Relaxed structures: Au8Ag3Al2

In Au8Ag3Al2, one Al atom in 4 was replaced by Si, Ge or Sn. All runs used one cell of 26 atoms, in which the atoms and the lattice relaxed.

Au8Ag3Al2 (Cmmm), relaxed in r2SCAN (doubtful: the k-mesh, or the interpolation on it, may be too coarse):
{"group": "Cmmm", "cell": {"a": 7.45, "b": 15.026, "c": 4.271}, "sites": [["Ag", "2a", 0, 0, 0], ["Ag", "4h", 0.2045, 0.5, 0.5], ["Al", "4i", 0, 0.2363, 0], ["Au", "4j", 0, 0.1362, 0.5], ["Au", "4j", 0, 0.3347, 0.5], ["Au", "8p", 0.23, 0.3708, 0]]}

Au8Ag3Al2 (Cmmm), relaxed in PBEsol (doubtful: the k-mesh, or the interpolation on it, may be too coarse):
{"group": "Cmmm", "cell": {"a": 7.241, "b": 14.916, "c": 4.282}, "sites": [["Ag", "2a", 0, 0, 0], ["Ag", "4h", 0.2015, 0.5, 0.5], ["Al", "4i", 0, 0.2325, 0], ["Au", "4j", 0, 0.1337, 0.5], ["Au", "4j", 0, 0.3303, 0.5], ["Au", "8p", 0.2218, 0.3746, 0]]}

Au8Ag3Al2 (Cmmm), relaxed in HSE06:
{"group": "Cmmm", "cell": {"a": 7.314, "b": 15.114, "c": 4.332}, "sites": [["Ag", "2a", 0, 0, 0], ["Ag", "4h", 0.2011, 0.5, 0.5], ["Al", "4i", 0, 0.231, 0], ["Au", "4j", 0, 0.1341, 0.5], ["Au", "4j", 0, 0.3274, 0.5], ["Au", "8p", 0.2202, 0.3734, 0]]}

Si substituting for Al in Au8Ag3Al2 (Cmmm), 1 in 4, relaxed in r2SCAN:
26
Lattice="-7.6425 0 0.028 0 8.3744 0 3.7938 -4.1872 -7.513" pbc="T T T"
Au -1.838 0 -5.508
Au 1.798 0 -5.521
Au -3.841 -2.099 -5.416
Au -3.841 2.099 -5.416
Au -1.879 4.187 -5.428
Au 1.839 4.187 -5.442
Au -0.019 -2.1 -5.146
Au -0.019 2.1 -5.146
Al -3.835 0 -3.886
Si -3.835 4.187 -3.822
Al -0.013 0 -3.622
Al -0.013 4.187 -3.618
Au -3.83 2.099 -2.381
Au -3.83 6.275 -2.381
Au -0.008 2.087 -2.061
Au -0.008 6.287 -2.061
Au -5.638 0 -1.982
Au -2.019 0 -1.996
Au -5.66 4.187 -1.993
Au -1.997 4.187 -2.006
Ag 0 0 -0.004
Ag -5.434 2.074 0.017
Ag -2.208 2.074 0.005
Ag 0 4.187 -0.005
Ag -5.434 6.3 0.017
Ag -2.208 6.3 0.005

Si substituting for Al in Au8Ag3Al2 (Cmmm), 1 in 4, relaxed in PBEsol:
26
Lattice="-7.4472 0 0.0272 0 8.3941 0 3.6964 -4.1971 -7.4538" pbc="T T T"
Au -1.75 0 -5.516
Au 1.71 0 -5.529
Au -3.743 -2.107 -5.404
Au -3.743 2.107 -5.404
Au -1.797 4.197 -5.436
Au 1.757 4.197 -5.449
Au -0.018 -2.105 -5.05
Au -0.018 2.105 -5.05
Al -3.738 0 -3.901
Si -3.738 4.197 -3.842
Al -0.013 0 -3.547
Al -0.013 4.197 -3.542
Au -3.733 2.108 -2.422
Au -3.733 6.286 -2.422
Au -0.007 2.093 -2.013
Au -0.007 6.301 -2.013
Au -5.45 0 -1.917
Au -2.012 0 -1.929
Au -5.476 4.197 -1.923
Au -1.986 4.197 -1.935
Ag 0 0 -0.008
Ag -5.261 2.079 0.016
Ag -2.186 2.079 0.005
Ag 0 4.197 -0.002
Ag -5.261 6.315 0.016
Ag -2.186 6.315 0.005

Si substituting for Al in Au8Ag3Al2 (Cmmm), 1 in 4, relaxed in HSE06:
26
Lattice="-7.5141 0 0.0275 0 8.5156 0 3.7295 -4.2578 -7.5389" pbc="T T T"
Au -1.758 0 -5.558
Au 1.718 0 -5.57
Au -3.777 -2.136 -5.461
Au -3.777 2.136 -5.461
Au -1.806 4.258 -5.468
Au 1.766 4.258 -5.481
Au -0.019 -2.134 -5.064
Au -0.019 2.134 -5.064
Al -3.772 0 -3.965
Si -3.771 4.258 -3.904
Al -0.013 0 -3.569
Al -0.013 4.258 -3.562
Au -3.766 2.14 -2.494
Au -3.766 6.376 -2.494
Au -5.488 0 -1.962
Au -2.041 0 -1.975
Au -0.007 2.122 -2.047
Au -5.518 4.258 -1.966
Au -2.01 4.258 -1.978
Au -0.007 6.394 -2.047
Ag 0 0 -0.01
Ag -5.297 2.106 0.017
Ag -2.217 2.106 0.006
Ag 0 4.258 -0.004
Ag -5.297 6.409 0.017
Ag -2.217 6.409 0.006

Ge substituting for Al in Au8Ag3Al2 (Cmmm), 1 in 4, relaxed in r2SCAN:
26
Lattice="-7.677 0 0.0281 0 8.3427 0 3.8108 -4.1714 -7.582" pbc="T T T"
Ag -1.668 -2.088 -7.557
Ag 1.612 -2.088 -7.569
Ag -3.866 0 -7.552
Ag -1.668 2.088 -7.557
Ag 1.612 2.088 -7.569
Au -1.837 4.171 -5.567
Au 1.796 4.171 -5.58
Au -3.859 -2.07 -5.507
Au -1.861 0 -5.527
Au 1.821 0 -5.54
Au -3.859 2.07 -5.507
Au -0.019 -2.08 -5.199
Au -0.019 2.08 -5.199
Al -3.853 0 -3.887
Ge -3.853 4.171 -3.876
Al -0.013 0 -3.665
Al -0.013 4.171 -3.672
Au -3.847 2.068 -2.316
Au -3.847 6.275 -2.316
Au -0.008 2.081 -2.099
Au -0.008 6.262 -2.099
Au -5.687 0 -2.004
Au -2.005 0 -2.018
Au -5.712 4.171 -1.98
Au -1.979 4.171 -1.993
Ag 0 0 -0.013

Ge substituting for Al in Au8Ag3Al2 (Cmmm), 1 in 4, relaxed in PBEsol:
26
Lattice="-7.5118 0 0.0275 0 8.2932 0 3.7283 -4.1466 -7.5642" pbc="T T T"
Ag 1.549 -2.074 -7.552
Ag 1.549 2.074 -7.552
Ag -1.605 -2.074 -7.541
Ag -3.784 0 -7.533
Ag -1.605 2.074 -7.541
Au -1.808 0 -5.553
Au 1.768 0 -5.566
Au -1.782 4.147 -5.589
Au 1.741 4.147 -5.602
Au -3.776 -2.062 -5.516
Au -3.776 2.062 -5.516
Au -0.019 -2.066 -5.168
Au -0.019 2.066 -5.168
Al -3.77 0 -3.896
Ge -3.77 4.147 -3.895
Al -0.013 0 -3.633
Al -0.013 4.147 -3.645
Au -3.765 2.063 -2.337
Au -3.765 6.23 -2.337
Au -0.008 2.069 -2.063
Au -0.008 6.224 -2.063
Au -5.545 0 -1.958
Au -1.981 0 -1.971
Au -1.954 4.147 -1.958
Au -5.572 4.147 -1.944
Ag 0 0 -0.009

Ge substituting for Al in Au8Ag3Al2 (Cmmm), 1 in 4, relaxed in HSE06 (doubtful: it relaxed to a cell whose proportions differ from the given one's by over 8%):
26
Lattice="-7.2675 0 0.0266 0 8.8356 0 3.6064 -4.4178 -7.4814" pbc="T T T"
Ag 3.606 -4.418 -7.48
Ag -1.479 -2.205 -7.462
Ag 1.424 -2.205 -7.472
Ag -1.479 2.205 -7.462
Ag 1.424 2.205 -7.472
Ag -3.661 0 -7.448
Au 1.459 4.418 -5.652
Au -1.562 0 -5.593
Au 1.521 0 -5.605
Au -1.5 4.418 -5.641
Au -3.654 -2.163 -5.497
Au -3.654 2.163 -5.497
Au -0.018 -2.193 -4.813
Au -0.018 2.193 -4.813
Ge -3.649 4.418 -4.14
Al -3.649 0 -4.042
Al -0.012 0 -3.373
Al -0.012 4.418 -3.394
Au -3.643 2.206 -2.614
Au -3.643 6.629 -2.614
Au -0.007 2.211 -1.971
Au -0.007 6.624 -1.971
Au -5.178 0 -1.83
Au -2.103 0 -1.841
Au -5.2 4.418 -1.824
Au -2.081 4.418 -1.835

Sn substituting for Al in Au8Ag3Al2 (Cmmm), 1 in 4, relaxed in r2SCAN:
26
Lattice="-7.74 0 0.0283 0 8.2147 0 3.8416 -4.1074 -7.7944" pbc="T T T"
Ag -1.717 -2.026 -7.754
Ag 1.661 -2.026 -7.766
Ag -1.717 2.026 -7.754
Ag 1.661 2.026 -7.766
Au -1.812 4.107 -5.812
Au 1.769 4.107 -5.826
Au -3.891 -2.004 -5.743
Au -3.891 2.004 -5.743
Au -1.908 0 -5.624
Au 1.867 0 -5.638
Au -0.02 -2.034 -5.398
Au -0.02 2.034 -5.398
Sn -3.885 4.107 -3.985
Al -3.884 0 -3.934
Al -0.014 0 -3.8
Al -0.014 4.107 -3.82
Au -3.878 2.003 -2.21
Au -0.008 2.05 -2.178
Au -3.878 6.212 -2.21
Au -0.008 6.165 -2.178
Au -5.779 0 -2.082
Au -1.977 0 -2.096
Au -5.805 4.107 -2.008
Au -1.95 4.107 -2.022
Ag 0 0 -0.033
Ag 0 4.107 -0.003

Sn substituting for Al in Au8Ag3Al2 (Cmmm), 1 in 4, relaxed in PBEsol:
26
Lattice="-7.6395 0 0.0279 0 8.1109 0 3.7913 -4.0555 -7.7827" pbc="T T T"
Ag 1.644 -2.003 -7.758
Ag 1.644 2.003 -7.758
Ag -1.701 -2.003 -7.746
Ag -1.701 2.003 -7.746
Au -1.798 4.055 -5.813
Au 1.755 4.055 -5.826
Au -3.841 -1.987 -5.75
Au 1.844 0 -5.655
Au -3.841 1.987 -5.75
Au -1.885 0 -5.641
Au -0.02 -2.008 -5.425
Au -0.02 2.008 -5.425
Sn -3.834 4.055 -3.974
Al -3.834 0 -3.928
Al -0.014 0 -3.797
Al -0.014 4.055 -3.816
Au -3.828 1.983 -2.189
Au -3.828 6.128 -2.189
Au -5.703 0 -2.059
Au -1.951 0 -2.073
Au -0.008 2.025 -2.141
Au -0.008 6.086 -2.141
Au -5.725 4.055 -1.989
Au -1.929 4.055 -2.003
Ag 0 0 -0.031
Ag 0 4.055 0.001
